Orthorhombic AuCuAl4 from first principles

The starting structure is that of Al2Cu (I4/mcm), with 1/2 of the Cu replaced by Au in one ordered arrangement.

Method
Structure relaxed by PBEsol in the program VASP. Relaxed separately: the machine-learned potential MACE-MPA-0 and PBE (GPAW).

Computing times, on virtual CPUs of a shared server
Method | k-points | One run
PBEsol (VASP) | 8×8×4 | not given
PBE (GPAW) | 8×8×4 | 2.8 min on 4 CPUs
r2SCAN (VASP) | 8×8×4 | not given
MACE-MPA-0 | n/a | under 1 s on 1 CPU
One run is the wall time to compute the 12-atom cell from scratch, at fixed geometry with those k-points, plus any analysis of its bands, orbitals and charges, which differs between methods.

The density of states is a broadened average over interpolated bands, and can be 20% or more from the value at the Fermi level itself.

Structure
The crystal is orthorhombic (Cccm). Its primitive cell in POSCAR format:
AuCuAl4
1.0
2.5173 -4.3724 0
2.5173 4.3724 0
0 0 8.6277
Al Cu Au
8 2 2
Direct
0.6315 0.8266 0.5
0 0.5 0.3451
0 0.5 0.6549
0.3685 0.1734 0.5
0.1734 0.3685 0
0.5 0 0.8451
0.5 0 0.1549
0.8266 0.6315 0
0.5 0.5 0.75
0.5 0.5 0.25
0 0 0.75
0 0 0.25

Stability
At 0 K, MACE-MPA-0 finds no imaginary vibration in a supercell of 48 atoms.

Properties
Method | Formation energy (eV/atom) | Volume per atom (Å³) | Bulk modulus (GPa) | Density of states within 0.4 eV of E_F (states/eV per atom)
PBEsol | −0.220 | 15.83 | n/a | 0.35
MACE-MPA-0 | −0.189 | 16.30 | 110 | n/a
PBE | −0.195 | 16.42 | n/a | 0.36

It has no band gap in PBEsol.